Relaxed structures: TeO3

Superlattices of TeO3 and SeO3 were built with (0001) interfaces. Each has n planes of Te and then n of Se, and n was varied. Each stands free: its atoms and lattice relaxed, so the two kinds of layer share one in-plane lattice. The two pure crystals are given unstrained, in the same structure.

TeO3 (R-3c), relaxed in r2SCAN+rVV10 (VASP):
{"group": "R-3c", "cell": {"a": 4.899, "c": 13.064}, "sites": [["O", "18e", 0, 0.3595, 0.25], ["Te", "6b", 0, 0, 0]]}

TeSeO6 (R-3), 1 + 1 superlattice, relaxed in r2SCAN (VASP):
{"group": "R-3", "cell": {"a": 4.784, "c": 12.634}, "sites": [["O", "18f", 0.015, 0.6485, 0.2474], ["Se", "3b", 0, 0, 0.5], ["Te", "3a", 0, 0, 0]]}

TeSeO6 (R-3), 1 + 1 superlattice, relaxed in PBEsol (VASP):
{"group": "R-3", "cell": {"a": 4.817, "c": 12.702}, "sites": [["O", "18f", 0.0136, 0.6961, 0.5806], ["Se", "3b", 0, 0, 0.5], ["Te", "3a", 0, 0, 0]]}

TeSeO6 (R-3), 1 + 1 superlattice, relaxed in r2SCAN+rVV10 (VASP):
{"group": "R-3", "cell": {"a": 4.754, "c": 12.632}, "sites": [["O", "18f", 0.0143, 0.6962, 0.5807], ["Se", "3b", 0, 0, 0.5], ["Te", "3a", 0, 0, 0]]}

TeSeO6 (R32), 2 + 2 superlattice, relaxed in PBEsol (VASP):
{"group": "R32", "cell": {"a": 4.817, "c": 25.474}, "sites": [["O", "9d", 0, 0.3517, 0], ["O", "9e", 0, 0.3564, 0.5], ["O", "18f", 0.0144, 0.6968, 0.0871], ["Se", "6c", 0, 0, 0.1274], ["Te", "6c", 0, 0, 0.3776]]}
